Relaxed structures: CuSbS2

Shear strain was applied to CuSbS2 between [100] and [001]. The strain is the decrease of the right angle between them, in hundredths of a radian. Only the atoms relaxed in the strained cells.

CuSbS2 (Pnma), +1.8% shear strain between [100] and [001], relaxed in PBEsol (VASP):
{"group": "P2_1/m", "cell": {"a": 6.011, "b": 3.765, "c": 14.138, "beta": 91.03}, "sites": [["Cu", "2e", 0.2466, 0.25, 0.3288], ["Cu", "2e", 0.2511, 0.75, 0.828], ["S", "2e", 0.1242, 0.75, 0.4042], ["S", "2e", 0.1244, 0.25, 0.1765], ["S", "2e", 0.3741, 0.25, 0.9041], ["S", "2e", 0.378, 0.75, 0.6783], ["Sb", "2e", 0.2217, 0.75, 0.058], ["Sb", "2e", 0.2783, 0.25, 0.5591]]}

CuSbS2 (Pnma), +3.6% shear strain between [100] and [001], relaxed in PBEsol (VASP):
{"group": "P2_1/m", "cell": {"a": 6.011, "b": 3.765, "c": 14.14, "beta": 92.06}, "sites": [["Cu", "2e", 0.2456, 0.25, 0.3291], ["Cu", "2e", 0.2499, 0.75, 0.8276], ["S", "2e", 0.1236, 0.75, 0.4042], ["S", "2e", 0.1256, 0.25, 0.1756], ["S", "2e", 0.3731, 0.25, 0.904], ["S", "2e", 0.3791, 0.75, 0.6792], ["Sb", "2e", 0.2218, 0.75, 0.0574], ["Sb", "2e", 0.2782, 0.25, 0.5597]]}

CuSbS2 (Pnma), +5.4% shear strain between [100] and [001], relaxed in PBEsol (VASP):
{"group": "P2_1/m", "cell": {"a": 6.013, "b": 3.765, "c": 14.143, "beta": 93.09}, "sites": [["Cu", "2e", 0.2447, 0.25, 0.3294], ["Cu", "2e", 0.2484, 0.75, 0.827], ["S", "2e", 0.1231, 0.75, 0.4041], ["S", "2e", 0.127, 0.25, 0.1748], ["S", "2e", 0.3718, 0.25, 0.9039], ["S", "2e", 0.3801, 0.75, 0.68], ["Sb", "2e", 0.2221, 0.75, 0.0569], ["Sb", "2e", 0.278, 0.25, 0.5604]]}
